Tetragonal Ba4CaCr5O15 from first principles

The starting structure is that of Sr4CaFe5O15 (P2/m), with Fe replaced by Cr, and Sr replaced by Ba.

Method
VASP relaxed the atoms and the lattice in PBE+U, with PBE PAW potentials (O, Ca_pv, Cr_pv, Ba_sv_GW), a 520 eV cutoff, Gaussian smearing of 0.05 eV, U = 3.7 eV on Cr d and 3×6×3 k-points along the computed cell's own vectors. r2SCAN was run once at that geometry, with no U, from the same starting spins. Its potential for Cr has the 3p shell in the core. The spins are collinear and spin–orbit coupling is left out, so no moment has an orbital part. An atom's moment is the part within a sphere round it, so the atoms' moments needn't add up to the cell's. In a test, such moments on V to Ni lay typically 0.2 to 0.4 μB from measured ordered moments. In a test, a search of spin orders like the one below ended with antiparallel spins for three in four known antiferromagnets, and with parallel ones for seven in eight ferromagnets.

Computing times, on virtual CPUs of a shared Intel Xeon server
Method | k-points | Work | Runs | Total CPU time
PBE+U (VASP) | 3×6×3 | 1 cell of 25 atoms, relaxed | 9 | 24 h
r2SCAN (VASP) | 3×6×3 | 1 cell of 25 atoms, fixed geometry | 1 | 84 min
A total includes any relaxation, mostly from another method's geometry, and further runs for band edges, spin states, other properties or references, whose cells and meshes can differ.

A machine-learned potential finds that the relaxed structure, once disturbed, distorts and gains about 11 meV per atom or more. In a metal, r2SCAN tends to overstate moments. The PBE+U formation energy is against the pure elements, each relaxed by the same method but with no U on Cr. It includes the fitted corrections of Wang et al. (2021) that the Materials Project uses: −0.687 eV for each O and −1.999 eV for each Cr. In a test on known compounds, such values lay typically 0.05 eV per atom from measured enthalpies, and over 0.18 in one case of ten. It doesn't show whether the crystal is stable against other compounds.

Structure
The crystal is tetragonal, P4/m (No. 83), with a = 8.730 Å, c = 4.034 Å. These and the sites are of the conventional cell, and the computed one has 25 atoms.

Element | Site | Position | Spin moment in PBE+U (μB) | Spin moment in r2SCAN (μB)
O | 1a | 0, 0, 0 | −0.12 | 0.00
O | 2f | 0, 1/2, 1/2 | −0.07 | −0.05
O | 4j | 0.2137, 0.4048, 0 | −0.04 | 0.00
O | 4k | 0.1075, 0.2048, 1/2 | −0.10 | −0.06
O | 4k | 0.4051, 0.3061, 1/2 | −0.09 | −0.09
Ca | 1c | 1/2, 1/2, 0 | 0.01 | 0.01
Cr | 1b | 0, 0, 1/2 | 2.66 | 2.43
Cr | 4k | 0.2043, 0.4000, 1/2 | 2.11 | 2.02
Ba | 4j | 0.3030, 0.1005, 0 | −0.01 | −0.01

Results
Property | Method and value
Net spin moment of the 25-atom cell | PBE+U gives 10.02 μB, r2SCAN gives 10.00 μB
Formation energy | PBE+U gives −2.516 eV/atom
Volume | PBE+U gives 12.30 Å³ per atom

In PBE+U the state given has parallel spins, and no gap or one of under 0.1 eV. Its spins started with sizes of 4 μB on Cr. The crystal was first relaxed from a start with parallel spins, and two other patterns of signs were then tried at that geometry. The first state is the one given. The nearest other had antiparallel spins that don't cancel, with a net moment of 2.08 μB for this cell, and lay within 1 meV per atom of Cr of it, above or below. So small a difference leaves the true order open. The relaxation kept the symmetry of the atoms and their starting spins. Any distortions of under 0.02 Å were then averaged out. The crystal started in the space group P2/m and ended in P4/m.